BaSrTi2S6 (P4/mmm)

This crystal was modelled from BaSrTi2O6 (I-42m; itself made from SrTiO3 by substitution) by rearranging the Sr and Ba atoms into a pattern of space group P4/mmm, then replacing O by S.

The geometry is from PBE (VASP, 520 eV cutoff) under symmetry constraints. Values from the machine-learned potential SevenNet-l3i5 follow a separate relaxation.

Computing times, on virtual CPUs of a shared server
Method | k-points | One run
PBE (VASP) | 7×7×4 | 2.8 min on 2 CPUs
r2SCAN (VASP) | 7×7×4 | 5.4 min on 2 CPUs
SevenNet-l3i5 | n/a | under 1 s on 1 CPU
One run is the wall time to compute the 10-atom cell from scratch, at fixed geometry with those k-points, plus any analysis of its bands, orbitals and charges, which differs between methods.

A machine-learned potential finds that this structure, once disturbed, distorts and gains at least 39 meV per atom. The density of states is a broadened average over interpolated bands, and can be 20% or more from the value at the Fermi level itself. The formation energy's elemental references include the S8 molecule.

The crystal is tetragonal (P4/mmm). Its primitive cell in fractional coordinates:
a, b, c = 4.811, 4.811, 9.602 Å; α, β, γ = 90°, 90°, 90°
S 0.5 0 0.2446
S 0.5 0 0.7554
S 0.5 0.5 0
S 0.5 0.5 0.5
S 0 0.5 0.2446
S 0 0.5 0.7554
Ti 0.5 0.5 0.2478
Ti 0.5 0.5 0.7522
Sr 0 0 0
Ba 0 0 0.5

At 0 K, SevenNet-l3i5 finds a vibration that is very soft or unstable.

Method | Formation energy (eV/atom) | Volume per atom (Å³) | Bulk modulus (GPa) | Density of states at E_F (states/eV per atom)
PBE | −1.560 | 22.22 | n/a | 0.25
SevenNet-l3i5 | −1.583 | 22.34 | 82 | n/a

It has no band gap in PBE, and the states at the Fermi level are mainly S p and Ti d.